CoCuSn2 (P4/mmm)

CoCuSn2 was derived from CoCuAl2 (P4/mmm; itself made from NiAl by substitution) by replacing Al by Ir, then replacing Ir by Sn.

Structure relaxed by PBE in the program VASP. Also run on that structure: r2SCAN (VASP). Relaxed separately: the machine-learned potential PET-OMat-S.

Computing times, on virtual CPUs of a shared server
Method | k-points | One run
PBE (VASP) | 14×14×5 | 98 s on 1 CPU
r2SCAN (VASP) | 14×14×5 | 5 min on 1 CPU
PET-OMat-S | n/a | under 1 s on 1 CPU
One run is the wall time to compute the 4-atom cell from scratch, at fixed geometry with those k-points, plus any analysis of its bands, orbitals and charges, which differs between methods.

The cell's proportions changed by 47% as it relaxed. A machine-learned potential finds that this structure, once disturbed, distorts and gains at least 191 meV per atom. The density of states is a broadened average over interpolated bands, and can be 20% or more from the value at the Fermi level itself. The properties listed below are for a state with no moment on Co. The Fermi velocity is from interpolated bands, which at times puts it 10 to 20% too low.

The crystal is tetragonal (P4/mmm). Its primitive cell in extended XYZ format, in Å:
4
Lattice="3.3229 0 0 0 3.3229 0 0 0 6.2043" pbc="T T T"
Sn 1.661 1.661 1.613
Sn 1.661 1.661 4.591
Co 0 0 3.102
Cu 0 0 0

Property | Method and value
Formation energy (eV/atom) | PBE gives 0.219, PET-OMat-S gives 0.207
Volume per atom (Å³) | PBE gives 17.13, PET-OMat-S gives 17.17
Density of states at E_F (states/eV per atom) | PBE gives 0.57, r2SCAN gives 0.49
Mean Fermi velocity (10⁵ m/s) | PBE gives 4.4, r2SCAN gives 4.8

It has no band gap in PBE, and the states at the Fermi level are mainly Co d. With 18×18×7 k-points in place of 14×14×5, PBE gives a density of states at E_F of 0.63 states/eV per atom.

At 0 K, PET-OMat-S finds it unstable, with imaginary vibration in a supercell of 16 atoms (down to 54i cm⁻¹). In PBE it is unstable against its elements.